Relaxed structures: Hf2SSe3

In Hf2SSe3, every Hf atom was replaced by Ti, Ge, Zr or Sn. Each began in the structure of Hf2SSe3, and the atoms and the lattice relaxed within its symmetry.

Hf2SSe3 (Pm), relaxed in r2SCAN+D3(BJ):
{"group": "Pm", "cell": {"a": 6.151, "b": 3.72, "c": 6.441, "beta": 90.12}, "sites": [["Hf", "1a", 0.9918, 0, 0.9973], ["Hf", "1b", 0.996, 0.5, 0.5025], ["S", "1b", 0.769, 0.5, 0.8324], ["Se", "1a", 0.2532, 0, 0.6672], ["Se", "1a", 0.7407, 0, 0.3334], ["Se", "1b", 0.2493, 0.5, 0.1671]]}

Hf2SSe3 (Pm), relaxed in rVV10:
{"group": "Pm", "cell": {"a": 6.139, "b": 3.762, "c": 6.512, "beta": 90.15}, "sites": [["Hf", "1a", 0.9904, 0, 0.9973], ["Hf", "1b", 0.9962, 0.5, 0.5027], ["S", "1b", 0.7652, 0.5, 0.8322], ["Se", "1a", 0.2589, 0, 0.6676], ["Se", "1a", 0.7351, 0, 0.3334], ["Se", "1b", 0.2543, 0.5, 0.1669]]}

Ge2SSe3 (Pm), relaxed in rVV10:
{"group": "Pm", "cell": {"a": 5.98, "b": 3.641, "c": 6.315, "beta": 90.11}, "sites": [["Ge", "1a", 0.9924, 0, 0.0039], ["Ge", "1b", 0.9994, 0.5, 0.4958], ["S", "1b", 0.7626, 0.5, 0.1702], ["Se", "1a", 0.2559, 0, 0.3295], ["Se", "1a", 0.737, 0, 0.6645], ["Se", "1b", 0.2528, 0.5, 0.8361]]}

Zr2SSe3 (Pm), relaxed in r2SCAN+D3(BJ):
{"group": "Pm", "cell": {"a": 6.112, "b": 3.756, "c": 6.503, "beta": 90.13}, "sites": [["S", "1b", 0.7661, 0.5, 0.8323], ["Se", "1a", 0.2566, 0, 0.6675], ["Se", "1a", 0.738, 0, 0.3335], ["Se", "1b", 0.2522, 0.5, 0.1669], ["Zr", "1a", 0.9907, 0, 0.9974], ["Zr", "1b", 0.9964, 0.5, 0.5025]]}

Zr2SSe3 (Pm), relaxed in rVV10:
{"group": "Pm", "cell": {"a": 6.115, "b": 3.791, "c": 6.563, "beta": 90.16}, "sites": [["S", "1b", 0.7629, 0.5, 0.8321], ["Se", "1a", 0.2617, 0, 0.6677], ["Se", "1a", 0.7329, 0, 0.3335], ["Se", "1b", 0.2567, 0.5, 0.1668], ["Zr", "1a", 0.9893, 0, 0.9972], ["Zr", "1b", 0.9965, 0.5, 0.5027]]}

Sn2SSe3 (Pm), relaxed in r2SCAN+D3(BJ):
{"group": "Pm", "cell": {"a": 6.173, "b": 3.784, "c": 6.549, "beta": 90.04}, "sites": [["S", "1b", 0.7637, 0.5, 0.8317], ["Se", "1a", 0.2537, 0, 0.6681], ["Se", "1a", 0.7394, 0, 0.3344], ["Se", "1b", 0.251, 0.5, 0.1658], ["Sn", "1a", 0.9944, 0, 0.9979], ["Sn", "1b", 0.9977, 0.5, 0.5022]]}

Sn2SSe3 (Pm), relaxed in rVV10:
{"group": "Pm", "cell": {"a": 6.008, "b": 3.887, "c": 6.725, "beta": 90.03}, "sites": [["S", "1b", 0.752, 0.5, 0.831], ["Se", "1a", 0.2668, 0, 0.6692], ["Se", "1a", 0.7259, 0, 0.3351], ["Se", "1b", 0.2636, 0.5, 0.1647], ["Sn", "1a", 0.9928, 0, 0.9976], ["Sn", "1b", 0.9988, 0.5, 0.5026]]}

Ge2SSe3 (Pm), held on the lattice of Hf2SSe3, relaxed in r2SCAN+D3(BJ):
{"group": "Pm", "cell": {"a": 6.148, "b": 3.723, "c": 6.439, "beta": 90.1}, "sites": [["Ge", "1a", 0.9983, 0, 0.9963], ["Ge", "1b", 0.995, 0.5, 0.5048], ["S", "1b", 0.7822, 0.5, 0.8303], ["Se", "1a", 0.2346, 0, 0.6677], ["Se", "1a", 0.7575, 0, 0.3343], ["Se", "1b", 0.2324, 0.5, 0.1666]]}

Ge2SSe3 (Pm), held on the lattice of Hf2SSe3, relaxed in rVV10:
{"group": "Pm", "cell": {"a": 6.137, "b": 3.765, "c": 6.51, "beta": 90.17}, "sites": [["Ge", "1a", 0.9979, 0, 0.9958], ["Ge", "1b", 0.9947, 0.5, 0.5059], ["S", "1b", 0.7729, 0.5, 0.8297], ["Se", "1a", 0.2455, 0, 0.6684], ["Se", "1a", 0.7456, 0, 0.3339], ["Se", "1b", 0.2435, 0.5, 0.1663]]}
